Relaxed structures: BaSrPd2Ga2

In BaSrPd2Ga2, one Ga atom in 8 was replaced by Si or Sn. All runs used one cell of 24 atoms, in which the atoms and the lattice relaxed.

BaSrPd2Ga2 (P-3m1), relaxed in r2SCAN:
{"group": "P-3m1", "cell": {"a": 4.383, "c": 9.324}, "sites": [["Ba", "1a", 0, 0, 0], ["Ga", "2d", "1/3", "2/3", 0.738], ["Pd", "2d", "1/3", "2/3", 0.2627], ["Sr", "1b", 0, 0, 0.5]]}

BaSrPd2Ga2 (P-3m1), relaxed in PBEsol:
{"group": "P-3m1", "cell": {"a": 4.377, "c": 8.941}, "sites": [["Ba", "1a", 0, 0, 0], ["Ga", "2d", "1/3", "2/3", 0.7369], ["Pd", "2d", "1/3", "2/3", 0.2628], ["Sr", "1b", 0, 0, 0.5]]}

BaSrPd2Ga2 (P-3m1), relaxed in r2SCAN+SOC:
{"group": "P-3m1", "cell": {"a": 4.384, "c": 9.305}, "sites": [["Ba", "1a", 0, 0, 0], ["Ga", "2d", "1/3", "2/3", 0.7378], ["Pd", "2d", "1/3", "2/3", 0.2625], ["Sr", "1b", 0, 0, 0.5]]}

BaSrPd2Ga2 (P-3m1), relaxed in HISS:
{"group": "P-3m1", "cell": {"a": 4.435, "c": 9.169}, "sites": [["Ba", "1a", 0, 0, 0], ["Ga", "2d", "1/3", "2/3", 0.7374], ["Pd", "2d", "1/3", "2/3", 0.2639], ["Sr", "1b", 0, 0, 0.5]]}

BaSrPd2Ga2 (P-3m1), relaxed in HSE06:
{"group": "P-3m1", "cell": {"a": 4.434, "c": 9.177}, "sites": [["Ba", "1a", 0, 0, 0], ["Ga", "2d", "1/3", "2/3", 0.7374], ["Pd", "2d", "1/3", "2/3", 0.2635], ["Sr", "1b", 0, 0, 0.5]]}

Si substituting for Ga in BaSrPd2Ga2 (P-3m1), 1 in 8, relaxed in r2SCAN:
{"group": "P3m1", "cell": {"a": 8.71, "c": 9.398}, "sites": [["Ba", "1c", "2/3", "1/3", 0.9969], ["Ba", "3d", 0.1654, 0.3307, 0.9982], ["Ga", "1b", "1/3", "2/3", 0.2659], ["Ga", "3d", 0.3344, 0.1672, 0.2595], ["Ga", "3d", 0.5017, 0.0034, 0.7372], ["Pd", "1a", 0, 0, 0.2582], ["Pd", "1b", "1/3", "2/3", 0.7366], ["Pd", "3d", 0.0004, 0.5002, 0.2644], ["Pd", "3d", 0.322, 0.161, 0.7381], ["Si", "1a", 0, 0, 0.7431], ["Sr", "1c", "2/3", "1/3", 0.5005], ["Sr", "3d", 0.1635, 0.327, 0.5023]]}

Si substituting for Ga in BaSrPd2Ga2 (P-3m1), 1 in 8, relaxed in PBEsol:
{"group": "P3m1", "cell": {"a": 8.676, "c": 9.109}, "sites": [["Ba", "1c", "2/3", "1/3", 0.9978], ["Ba", "3d", 0.1656, 0.3312, 0.9982], ["Ga", "1b", "1/3", "2/3", 0.2654], ["Ga", "3d", 0.3344, 0.1672, 0.2601], ["Ga", "3d", 0.5017, 0.0034, 0.7372], ["Pd", "1a", 0, 0, 0.2582], ["Pd", "1b", "1/3", "2/3", 0.7367], ["Pd", "3d", 0.0001, 0.5001, 0.2637], ["Pd", "3d", 0.3212, 0.1606, 0.7383], ["Si", "1a", 0, 0, 0.7427], ["Sr", "1c", "2/3", "1/3", 0.5005], ["Sr", "3d", 0.1639, 0.3279, 0.5021]]}

Si substituting for Ga in BaSrPd2Ga2 (P-3m1), 1 in 8, relaxed in r2SCAN+SOC:
{"group": "P3m1", "cell": {"a": 8.711, "c": 9.391}, "sites": [["Ba", "1c", "2/3", "1/3", 0.9969], ["Ba", "3d", 0.1654, 0.3308, 0.9982], ["Ga", "1b", "1/3", "2/3", 0.2659], ["Ga", "3d", 0.3344, 0.1672, 0.2595], ["Ga", "3d", 0.5017, 0.0034, 0.7372], ["Pd", "1a", 0, 0, 0.258], ["Pd", "1b", "1/3", "2/3", 0.7368], ["Pd", "3d", 0.0004, 0.5002, 0.2641], ["Pd", "3d", 0.322, 0.161, 0.7383], ["Si", "1a", 0, 0, 0.7431], ["Sr", "1c", "2/3", "1/3", 0.5005], ["Sr", "3d", 0.1635, 0.327, 0.5023]]}

Si substituting for Ga in BaSrPd2Ga2 (P-3m1), 1 in 8, relaxed in HISS:
{"group": "P3m1", "cell": {"a": 8.764, "c": 9.387}, "sites": [["Ba", "1c", "2/3", "1/3", 0.9942], ["Ba", "3d", 0.1647, 0.3295, 0.997], ["Ga", "1b", "1/3", "2/3", 0.2677], ["Ga", "3d", 0.3356, 0.1678, 0.2582], ["Ga", "3d", 0.5019, 0.0038, 0.7369], ["Pd", "1a", 0, 0, 0.2581], ["Pd", "1b", "1/3", "2/3", 0.736], ["Pd", "3d", 0.0006, 0.5003, 0.2654], ["Pd", "3d", 0.3216, 0.1608, 0.7378], ["Si", "1a", 0, 0, 0.7456], ["Sr", "1c", "2/3", "1/3", 0.501], ["Sr", "3d", 0.162, 0.3241, 0.5039]]}

Si substituting for Ga in BaSrPd2Ga2 (P-3m1), 1 in 8, relaxed in HSE06:
{"group": "P3m1", "cell": {"a": 8.769, "c": 9.381}, "sites": [["Ba", "1c", "2/3", "1/3", 0.9953], ["Ba", "3d", 0.1649, 0.3299, 0.9971], ["Ga", "1b", "1/3", "2/3", 0.2668], ["Ga", "3d", 0.3352, 0.1676, 0.2587], ["Ga", "3d", 0.502, 0.004, 0.7371], ["Pd", "1a", 0, 0, 0.258], ["Pd", "1b", "1/3", "2/3", 0.7363], ["Pd", "3d", 0.0004, 0.5002, 0.2648], ["Pd", "3d", 0.3209, 0.1605, 0.7382], ["Si", "1a", 0, 0, 0.7447], ["Sr", "1c", "2/3", "1/3", 0.5008], ["Sr", "3d", 0.1626, 0.3252, 0.5035]]}

Sn substituting for Ga in BaSrPd2Ga2 (P-3m1), 1 in 8, relaxed in r2SCAN:
{"group": "P3m1", "cell": {"a": 8.794, "c": 9.435}, "sites": [["Ba", "1c", "2/3", "1/3", 0.9963], ["Ba", "3d", 0.1672, 0.3345, 0.0049], ["Ga", "1b", "1/3", "2/3", 0.266], ["Ga", "3d", 0.0056, 0.5028, 0.7367], ["Ga", "3d", 0.3346, 0.1673, 0.2598], ["Pd", "1a", 0, 0, 0.2596], ["Pd", "1b", "1/3", "2/3", 0.7346], ["Pd", "3d", 0.3524, 0.1762, 0.7365], ["Pd", "3d", 0.5002, 0.0004, 0.264], ["Sn", "1a", 0, 0, 0.7472], ["Sr", "1c", "2/3", "1/3", 0.4988], ["Sr", "3d", 0.165, 0.33, 0.4972]]}

Sn substituting for Ga in BaSrPd2Ga2 (P-3m1), 1 in 8, relaxed in PBEsol:
{"group": "P3m1", "cell": {"a": 8.789, "c": 9.034}, "sites": [["Ba", "1c", "2/3", "1/3", 0.9969], ["Ba", "3d", 0.1684, 0.3367, 0.0044], ["Ga", "1b", "1/3", "2/3", 0.2674], ["Ga", "3d", 0.0042, 0.5021, 0.7354], ["Ga", "3d", 0.3341, 0.167, 0.261], ["Pd", "1a", 0, 0, 0.2604], ["Pd", "1b", "1/3", "2/3", 0.7332], ["Pd", "3d", 0.3495, 0.1747, 0.7365], ["Pd", "3d", 0.5003, 0.0007, 0.2641], ["Sn", "1a", 0, 0, 0.7469], ["Sr", "1c", "2/3", "1/3", 0.4985], ["Sr", "3d", 0.1658, 0.3315, 0.4975]]}

Sn substituting for Ga in BaSrPd2Ga2 (P-3m1), 1 in 8, relaxed in r2SCAN+SOC:
{"group": "P3m1", "cell": {"a": 8.795, "c": 9.426}, "sites": [["Ba", "1c", "2/3", "1/3", 0.9963], ["Ba", "3d", 0.1672, 0.3345, 0.0048], ["Ga", "1b", "1/3", "2/3", 0.266], ["Ga", "3d", 0.0055, 0.5028, 0.7367], ["Ga", "3d", 0.3345, 0.1672, 0.2599], ["Pd", "1a", 0, 0, 0.2594], ["Pd", "1b", "1/3", "2/3", 0.7348], ["Pd", "3d", 0.3523, 0.1762, 0.7369], ["Pd", "3d", 0.5002, 0.0005, 0.2638], ["Sn", "1a", 0, 0, 0.747], ["Sr", "1c", "2/3", "1/3", 0.4989], ["Sr", "3d", 0.165, 0.3301, 0.4972]]}

Sn substituting for Ga in BaSrPd2Ga2 (P-3m1), 1 in 8, relaxed in HISS:
{"group": "P3m1", "cell": {"a": 8.826, "c": 9.494}, "sites": [["Ba", "1c", "2/3", "1/3", 0.9941], ["Ba", "3d", 0.1664, 0.3328, 0.0053], ["Ga", "1b", "1/3", "2/3", 0.2684], ["Ga", "3d", 0.0079, 0.504, 0.7367], ["Ga", "3d", 0.3361, 0.168, 0.258], ["Pd", "1a", 0, 0, 0.2585], ["Pd", "1b", "1/3", "2/3", 0.7344], ["Pd", "3d", 0.0003, 0.5001, 0.2652], ["Pd", "3d", 0.3542, 0.1771, 0.7358], ["Sn", "1a", 0, 0, 0.7506], ["Sr", "1c", "2/3", "1/3", 0.4984], ["Sr", "3d", 0.163, 0.3259, 0.4975]]}

Sn substituting for Ga in BaSrPd2Ga2 (P-3m1), 1 in 8, relaxed in HSE06:
{"group": "P3m1", "cell": {"a": 8.84, "c": 9.464}, "sites": [["Ba", "1c", "2/3", "1/3", 0.9944], ["Ba", "3d", 0.1668, 0.3335, 0.005], ["Ga", "1b", "1/3", "2/3", 0.2676], ["Ga", "3d", 0.0066, 0.5033, 0.7367], ["Ga", "3d", 0.3355, 0.1678, 0.2585], ["Pd", "1a", 0, 0, 0.2585], ["Pd", "1b", "1/3", "2/3", 0.7344], ["Pd", "3d", 0.3526, 0.1763, 0.7361], ["Pd", "3d", 0.5, 0, 0.2648], ["Sn", "1a", 0, 0, 0.7501], ["Sr", "1c", "2/3", "1/3", 0.4988], ["Sr", "3d", 0.1636, 0.3273, 0.4976]]}
